Monoclinic Ru3OsP2O10 from first principles

Ru3OsP2O10 was modelled from Fe2PO5 (C2/c) by replacing Fe by Os, then replacing 75% of the Os by Ru in an ordered pattern.

The geometry is from r2SCAN (VASP, 520 eV cutoff) under symmetry constraints. Values from PBEsol (VASP) and the machine-learned potential MACE-MPA-0 follow a separate relaxation.

Computing times, on virtual CPUs of a shared Intel Xeon server
Method | k-points | One run
r2SCAN (VASP) | 6×6×6 | not given
PBEsol (VASP) | 6×6×6 | not given
MACE-MPA-0 | n/a | under 1 s on 1 CPU
PBEsol+DMFT (w2dynamics) | 6×6×6 | 16 min on 8 CPUs
One run is the wall time to compute the 16-atom cell from scratch, at fixed geometry with those k-points, plus any analysis of its bands, orbitals and charges, which differs between methods. DMFT's k-points and times are for primitive cells, which can have fewer atoms, and one run covers its bands and all the iterations of its loop.

The formation energy's elemental references include orthorhombic P. The density of states is a broadened average over interpolated bands, and can be 20% or more from the value at the Fermi level itself.

Property | Method and value
Formation energy (eV/atom) | r2SCAN gives −1.376, PBEsol gives −1.207, MACE-MPA-0 gives −1.262
Volume per atom (Å³) | r2SCAN gives 11.51, PBEsol gives 11.34, MACE-MPA-0 gives 11.62
Density of states within 0.4 eV of E_F (states/eV per atom) | r2SCAN gives 0.17, PBEsol gives 0.20

It has no band gap in r2SCAN, and the states at the Fermi level are mainly Ru d and Os d. The hybrid HSE06 in the program VASP has no result, as it failed a test of convergence. Dynamical mean-field theory (PBEsol+DMFT in w2dynamics; U = 4.8 eV and J = 0.62 eV on Ru d; a static U of 8 eV on O p and 2 eV on P p) describes the paramagnet at 600 K. Such results depend on U and J, and some true Mott insulators stay metals. The paramagnet is a Fermi liquid. It has a mass enhancement of 1.0 and no large unscreened d moment.

At 0 K, MACE-MPA-0 finds it unstable, with imaginary vibration at the zone centre (down to 67i cm⁻¹). Its r2SCAN energy of mixing from Os2PO5 and Ru2PO5 in the I41/amd structure is −4 meV/atom.

data_Ru3OsP2O10
_symmetry_space_group_name_H-M 'C2/m'
_symmetry_Int_Tables_number 12
_cell_length_a 13.74
_cell_length_b 5.392
_cell_length_c 5.405
_cell_angle_alpha 90
_cell_angle_beta 113.1
_cell_angle_gamma 90
loop_
_atom_site_label
_atom_site_fract_x
_atom_site_fract_y
_atom_site_fract_z
O1 0.1249 0 0.3766
O2 0.4401 0.2382 0.1906
O3 0.6882 0 0.1805
O4 0.307 0 0.291
P1 0.3742 0 0.1234
Ru1 0 0 0
Ru2 0.25 0.25 0.5
Os1 0 0 0.5